Ga3Al3Sb5P (P3m1)

This crystal was built from Ga3Al3N5P (P3m1; itself made from GaN by substitution) by replacing N by Sb.

We optimised the atoms and lattice with plane-wave PBE in VASP, keeping the symmetry. For comparison we relaxed it with the machine-learned potential PET-OMat-S.

Computing times, on virtual CPUs of a shared server
Method | k-points | One run
PBE (VASP) | 7×7×1 | 3.5 min on 1 CPU
SCAN (VASP) | 7×7×1 | 12 min on 2 CPUs
HSE03 (VASP) | 4×4×1 | 5.7 min on 6 CPUs
PET-OMat-S | n/a | under 1 s on 1 CPU
One run is the wall time to compute the 12-atom cell from scratch, at fixed geometry with those k-points, plus any analysis of its bands, orbitals and charges, which differs between methods.

An atom moved by 0.9 Å as the cell relaxed, so its bonds may not be those that it was built with. The formation energy's elemental references include orthorhombic P.

{"space_group": "P3m1 (No. 156)", "abc_angstrom": [4.313, 4.313, 21.305], "angles": [90, 90, 120], "sites": [["Sb", "1a", 0, 0, 0.2869], ["Sb", "1b", 0.3333, 0.6667, 0.1166], ["Sb", "1a", 0, 0, 0.6287], ["Sb", "1b", 0.3333, 0.6667, 0.4575], ["Sb", "1b", 0.3333, 0.6667, 0.7999], ["Al", "1a", 0, 0, 0.5021], ["Al", "1b", 0.3333, 0.6667, 0.6736], ["Al", "1a", 0, 0, 0.8455], ["P", "1a", 0, 0, 0.9581], ["Ga", "1a", 0, 0, 0.1604], ["Ga", "1b", 0.3333, 0.6667, 0.3312], ["Ga", "1b", 0.3333, 0.6667, 0.9894]]}

Property | PBE | PET-OMat-S
Formation energy (eV/atom) | −0.161 | −0.153
Volume per atom (Å³) | 28.60 | 28.61
Bulk modulus (GPa) | n/a | 49

It has no band gap in PBE.

At 0 K, PET-OMat-S finds no imaginary vibration in a supercell of 48 atoms.